Relaxed structures: SrPdIrGe2

In SrPdIrGe2, every Pd atom was replaced by Cu, Rh or Ag. Each began in the structure of SrPdIrGe2, and the atoms and the lattice relaxed within its symmetry.

SrPdIrGe2 (I-4m2), relaxed in WC (GPAW):
{"group": "I-4m2", "cell": {"a": 4.231, "c": 10.698}, "sites": [["Ge", "4e", 0, 0, 0.3722], ["Ir", "2c", 0, 0.5, 0.25], ["Pd", "2d", 0, 0.5, 0.75], ["Sr", "2a", 0, 0, 0]]}

SrPdIrGe2 (I-4m2), relaxed in r2SCAN (our DFT code):
{"group": "I-4m2", "cell": {"a": 4.268, "c": 10.73}, "sites": [["Ge", "4e", 0, 0, 0.369], ["Ir", "2c", 0, 0.5, 0.25], ["Pd", "2d", 0, 0.5, 0.75], ["Sr", "2a", 0, 0, 0]]}

SrPdIrGe2 (I-4m2), relaxed in r2SCAN-L (VASP):
{"group": "I-4m2", "cell": {"a": 4.297, "c": 10.717}, "sites": [["Ge", "4e", 0, 0, 0.37], ["Ir", "2c", 0, 0.5, 0.25], ["Pd", "2d", 0, 0.5, 0.75], ["Sr", "2a", 0, 0, 0]]}

SrPdIrGe2 (I-4m2), relaxed in HSE06 (our DFT code):
{"group": "I-4m2", "cell": {"a": 4.23, "c": 10.793}, "sites": [["Ge", "4e", 0, 0, 0.3711], ["Ir", "2c", 0, 0.5, 0.25], ["Pd", "2d", 0, 0.5, 0.75], ["Sr", "2a", 0, 0, 0]]}

SrPdIrGe2 (I-4m2), relaxed in HSEsol+SOC (our DFT code):
{"group": "I-4m2", "cell": {"a": 4.182, "c": 10.701}, "sites": [["Ge", "4e", 0, 0, 0.3728], ["Ir", "2c", 0, 0.5, 0.25], ["Pd", "2d", 0, 0.5, 0.75], ["Sr", "2a", 0, 0, 0]]}

SrCuIrGe2 (I-4m2), relaxed in WC (GPAW):
{"group": "I-4m2", "cell": {"a": 4.194, "c": 10.613}, "sites": [["Cu", "2d", 0, 0.5, 0.75], ["Ge", "4e", 0, 0, 0.3713], ["Ir", "2c", 0, 0.5, 0.25], ["Sr", "2a", 0, 0, 0]]}

SrCuIrGe2 (I-4m2), relaxed in r2SCAN (our DFT code):
{"group": "I-4m2", "cell": {"a": 4.203, "c": 10.723}, "sites": [["Cu", "2d", 0, 0.5, 0.75], ["Ge", "4e", 0, 0, 0.3695], ["Ir", "2c", 0, 0.5, 0.25], ["Sr", "2a", 0, 0, 0]]}

SrCuIrGe2 (I-4m2), relaxed in HSE06 (our DFT code):
{"group": "I-4m2", "cell": {"a": 4.22, "c": 10.673}, "sites": [["Cu", "2d", 0, 0.5, 0.75], ["Ge", "4e", 0, 0, 0.3689], ["Ir", "2c", 0, 0.5, 0.25], ["Sr", "2a", 0, 0, 0]]}

SrRhIrGe2 (I-4m2), relaxed in PBEsol (our DFT code):
{"group": "I-4m2", "cell": {"a": 4.17, "c": 10.687}, "sites": [["Ge", "4e", 0, 0, 0.3701], ["Ir", "2c", 0, 0.5, 0.25], ["Rh", "2d", 0, 0.5, 0.75], ["Sr", "2a", 0, 0, 0]]}

SrRhIrGe2 (I-4m2), relaxed in WC (GPAW):
{"group": "I-4m2", "cell": {"a": 4.186, "c": 10.716}, "sites": [["Ge", "4e", 0, 0, 0.3699], ["Ir", "2c", 0, 0.5, 0.25], ["Rh", "2d", 0, 0.5, 0.75], ["Sr", "2a", 0, 0, 0]]}

SrRhIrGe2 (I-4m2), relaxed in HSE06 (our DFT code):
{"group": "I-4m2", "cell": {"a": 4.188, "c": 10.775}, "sites": [["Ge", "4e", 0, 0, 0.3674], ["Ir", "2c", 0, 0.5, 0.25], ["Rh", "2d", 0, 0.5, 0.75], ["Sr", "2a", 0, 0, 0]]}

SrAgIrGe2 (I-4m2), relaxed in WC (GPAW):
{"group": "I-4m2", "cell": {"a": 4.329, "c": 10.579}, "sites": [["Ag", "2d", 0, 0.5, 0.75], ["Ge", "4e", 0, 0, 0.3749], ["Ir", "2c", 0, 0.5, 0.25], ["Sr", "2a", 0, 0, 0]]}

SrAgIrGe2 (I-4m2), relaxed in r2SCAN (our DFT code):
{"group": "I-4m2", "cell": {"a": 4.349, "c": 10.642}, "sites": [["Ag", "2d", 0, 0.5, 0.75], ["Ge", "4e", 0, 0, 0.3743], ["Ir", "2c", 0, 0.5, 0.25], ["Sr", "2a", 0, 0, 0]]}

SrAgIrGe2 (I-4m2), relaxed in r2SCAN-L (VASP):
{"group": "I-4m2", "cell": {"a": 4.373, "c": 10.682}, "sites": [["Ag", "2d", 0, 0.5, 0.75], ["Ge", "4e", 0, 0, 0.3754], ["Ir", "2c", 0, 0.5, 0.25], ["Sr", "2a", 0, 0, 0]]}

SrAgIrGe2 (I-4m2), relaxed in HSE06 (our DFT code):
{"group": "I-4m2", "cell": {"a": 4.35, "c": 10.64}, "sites": [["Ag", "2d", 0, 0.5, 0.75], ["Ge", "4e", 0, 0, 0.3737], ["Ir", "2c", 0, 0.5, 0.25], ["Sr", "2a", 0, 0, 0]]}

SrAgIrGe2 (I-4m2), relaxed in HSEsol+SOC (our DFT code):
{"group": "I-4m2", "cell": {"a": 4.313, "c": 10.505}, "sites": [["Ag", "2d", 0, 0.5, 0.75], ["Ge", "4e", 0, 0, 0.3744], ["Ir", "2c", 0, 0.5, 0.25], ["Sr", "2a", 0, 0, 0]]}
